Relaxed structures: TiMo2NbSe8

In TiMo2NbSe8, one Se atom in 16 (next to 1 Mo and 2 Ti) was replaced by P, Cl or Te. All runs used one cell of 24 atoms, in which the atoms and the lattice relaxed.

P substituting for Se (next to 1 Mo and 2 Ti) in TiMo2NbSe8 (Pmm2), 1 in 16, relaxed in r2SCAN+rVV10:
24
Lattice="6.8331 0 0 -3.4165 0.0117 -5.9494 0 12.7627 -0.0256" pbc="T T T"
Mo -1.708 0.03 -4.992
Mo 1.708 0.03 -4.992
Se -1.731 4.751 -4.943
Se 1.731 4.751 -4.943
Se -1.732 8.059 -4.94
Se 1.732 8.059 -4.94
Mo 0 6.404 -4.152
Se 0 1.648 -3.998
Se 3.417 1.643 -3.998
Mo 3.417 6.407 -3.978
Se 0 11.169 -4.034
Se 3.417 11.171 -4.032
Nb 0 0.018 -1.967
Nb 3.417 0.02 -1.965
Se 3.417 4.733 -2.018
Se 0 5.025 -1.968
P 0 7.385 -2.008
Se 3.417 8.07 -1.997
Se 1.707 1.68 -0.975
Se 5.126 1.68 -0.975
Se 1.707 11.122 -1.004
Se 5.126 11.122 -1.004
Ti 1.9 6.394 -0.914
Ti 4.933 6.394 -0.914

P substituting for Se (next to 1 Mo and 2 Ti) in TiMo2NbSe8 (Pmm2), 1 in 16, relaxed in rVV10:
24
Lattice="6.9244 0 0 -3.4622 0.0125 -6.0231 0 12.8153 -0.0277" pbc="T T T"
Mo -1.73 0.03 -5.061
Mo 1.73 0.03 -5.061
Se -1.752 4.751 -4.999
Se 1.752 4.751 -4.999
Se -1.754 8.119 -4.995
Se 1.754 8.119 -4.995
Mo 0 6.433 -4.192
Se 0 1.681 -4.056
Se 3.462 1.674 -4.056
Se 0 11.188 -4.096
Se 3.462 11.193 -4.092
Mo 3.462 6.437 -4.016
Nb 0 0.016 -2.007
Nb 3.462 0.019 -2.003
Se 3.462 4.733 -2.03
Se 0 5.021 -1.979
P 0 7.424 -2.015
Se 3.462 8.13 -2.008
Se 1.729 1.708 -1
Se 5.196 1.708 -1
Se 1.73 11.145 -1.031
Se 5.194 11.145 -1.031
Ti 1.927 6.423 -0.916
Ti 4.997 6.423 -0.916

Cl substituting for Se (next to 1 Mo and 2 Ti) in TiMo2NbSe8 (Pmm2), 1 in 16, relaxed in r2SCAN+rVV10:
24
Lattice="6.7389 0 0 -3.3695 0.005 -5.8879 0 12.8644 -0.0112" pbc="T T T"
Se -1.672 4.834 -4.902
Se 1.672 4.834 -4.902
Se -1.69 8.053 -4.905
Se 1.69 8.053 -4.905
Mo -1.684 12.867 -4.946
Mo 1.684 12.867 -4.946
Se 0 11.234 -3.96
Se 3.369 11.234 -3.959
Se 0 1.633 -3.944
Se 3.369 1.634 -3.945
Mo 0 6.444 -3.918
Mo 3.369 6.438 -3.912
Se 0 4.825 -1.956
Se 3.369 4.796 -1.952
Cl 0 8.012 -1.975
Se 3.369 8.089 -1.972
Nb 0 12.862 -1.936
Nb 3.369 12.863 -1.939
Se 1.685 1.677 -0.954
Se 5.054 1.677 -0.954
Ti 1.708 6.436 -1.047
Ti 5.031 6.436 -1.047
Se 1.686 11.183 -0.967
Se 5.053 11.183 -0.967

Cl substituting for Se (next to 1 Mo and 2 Ti) in TiMo2NbSe8 (Pmm2), 1 in 16, relaxed in rVV10:
24
Lattice="6.8281 0 0 -3.4141 0.0056 -5.9674 0 12.9075 -0.0125" pbc="T T T"
Se -1.697 4.825 -4.968
Se 1.697 4.825 -4.968
Se -1.715 8.115 -4.971
Se 1.715 8.115 -4.971
Mo -1.707 12.906 -5.013
Mo 1.707 12.906 -5.013
Se 0 1.664 -4
Se 3.414 1.665 -4.001
Mo 0 6.469 -3.985
Mo 3.414 6.464 -3.968
Se 0 11.239 -4.018
Se 3.414 11.24 -4.017
Se 0 4.835 -1.979
Se 3.414 4.796 -1.973
Cl 0 8.049 -1.997
Se 3.414 8.141 -1.994
Nb 0 12.9 -1.976
Nb 3.414 12.902 -1.976
Se 1.706 1.701 -0.972
Se 5.122 1.701 -0.972
Ti 1.739 6.462 -1.039
Ti 5.089 6.462 -1.039
Se 1.708 11.194 -0.986
Se 5.12 11.194 -0.986

Te substituting for Se (next to 1 Mo and 2 Ti) in TiMo2NbSe8 (Pmm2), 1 in 16, relaxed in r2SCAN+rVV10:
24
Lattice="6.7797 0 0 -3.3899 0.0032 -5.9053 0 13.0353 -0.0071" pbc="T T T"
Mo -1.702 0.041 -4.936
Mo 1.702 0.041 -4.936
Se -1.696 4.856 -4.91
Se 1.696 4.856 -4.91
Se -1.702 8.07 -4.925
Se 1.702 8.07 -4.925
Se 3.39 11.439 -3.955
Se 0 11.451 -3.96
Se 0 1.665 -3.948
Se 3.39 1.67 -3.949
Mo 0 6.465 -3.926
Mo 3.39 6.472 -3.921
Se 0 4.84 -1.978
Se 3.39 4.799 -1.979
Se 3.39 8.113 -1.986
Te 0 8.384 -1.987
Nb 0 0.036 -1.922
Nb 3.39 0.04 -1.925
Ti 1.711 6.432 -1.078
Ti 5.069 6.432 -1.078
Se 1.699 11.4 -0.952
Se 5.081 11.4 -0.952
Se 1.694 1.71 -0.946
Se 5.086 1.71 -0.946

Te substituting for Se (next to 1 Mo and 2 Ti) in TiMo2NbSe8 (Pmm2), 1 in 16, relaxed in rVV10:
24
Lattice="6.8712 0 0 -3.4356 0.0056 -5.994 0 13.0495 -0.0126" pbc="T T T"
Mo -1.726 0.038 -5.008
Mo 1.726 0.038 -5.008
Se -1.719 4.83 -4.983
Se 1.719 4.83 -4.983
Se -1.725 8.125 -5.002
Se 1.725 8.125 -5.002
Se 0 1.695 -4.011
Se 3.436 1.702 -4.011
Mo 0 6.483 -4.018
Mo 3.436 6.486 -4
Se 0 11.431 -4.03
Se 3.436 11.415 -4.024
Nb 0 0.034 -1.965
Nb 3.436 0.036 -1.971
Se 0 4.845 -2.011
Se 3.436 4.796 -2.009
Se 3.436 8.137 -2.012
Te 0 8.403 -2.012
Ti 1.734 6.437 -1.054
Ti 5.137 6.437 -1.054
Se 1.717 1.732 -0.966
Se 5.154 1.732 -0.966
Se 1.722 11.387 -0.979
Se 5.149 11.387 -0.979
